Crystal record: Nb2Si3C5 (I-4m2)

Nb2Si3C5 was derived from Hf2Si3C5 (I-4m2; itself made from SiC by substitution) by replacing Hf by Nb.

r2SCAN: meta-GGA DFT (VASP), gave the structure
PBEsol: plane-wave DFT (VASP), relaxed for itself
MACE-MPA-0: machine-learned potential, relaxed for itself

Computing times, on virtual CPUs of a shared Intel Xeon server
Method | k-points | One run
r2SCAN (VASP) | 10×10×10 | not given
PBEsol (VASP) | 10×10×10 | not given
rMS-RPBEl (VASP) | 10×10×10 | not given
SCAN (VASP) | 10×10×10 | not given
HSE06 (VASP) | 5×5×5 | not given
MACE-MPA-0 | n/a | under 1 s on 1 CPU
PBEsol+DMFT (w2dynamics) | 12×12×12 | 18 min on 8 CPUs
One run is the wall time to compute the 10-atom cell from scratch, at fixed geometry with those k-points, plus any analysis of its bands, orbitals and charges, which differs between methods. DMFT's k-points and times are for primitive cells, which can have fewer atoms, and one run covers its bands and all the iterations of its loop.

The formation energy's elemental references include diamond-cubic C. The density of states is a broadened average over interpolated bands, and can be 20% or more from the value at the Fermi level itself.

The crystal is tetragonal (I-4m2). Its primitive cell in extended XYZ format, in Å:
10
Lattice="0 -3.1951 0 -3.1951 0 0 1.5975 -1.5975 -11.6255" pbc="T T T"
C 0 -3.195 -2.639
C -1.598 -1.598 -4.755
C 0 -3.195 -6.871
C -1.598 -1.598 -8.986
C -1.598 -1.598 0
Si 0 -1.598 -5.813
Si -1.598 -3.195 -7.954
Si -1.598 -3.195 -3.671
Nb 0 -1.598 -10.346
Nb 0 -1.598 -1.28

At 0 K, MACE-MPA-0 finds it unstable, with imaginary vibration in a supercell of 40 atoms (down to 30i cm⁻¹).

Method | Formation energy (eV/atom) | Volume per atom (Å³) | Bulk modulus (GPa) | Density of states at E_F (states/eV per atom)
r2SCAN | −0.088 | 11.87 | n/a | 0.24
PBEsol | 0.020 | 11.77 | n/a | 0.26
MACE-MPA-0 | −0.074 | 11.88 | 184 | n/a

It has no band gap in r2SCAN, and the states at the Fermi level are mainly Nb d. Dynamical mean-field theory (PBEsol+DMFT in w2dynamics; U = 3 eV and J = 0.48 eV on Nb d) describes the paramagnet at 600 K. Such results depend on U and J. The paramagnet is a Fermi liquid. It has a mass enhancement of 1.1 and no large unscreened d moment.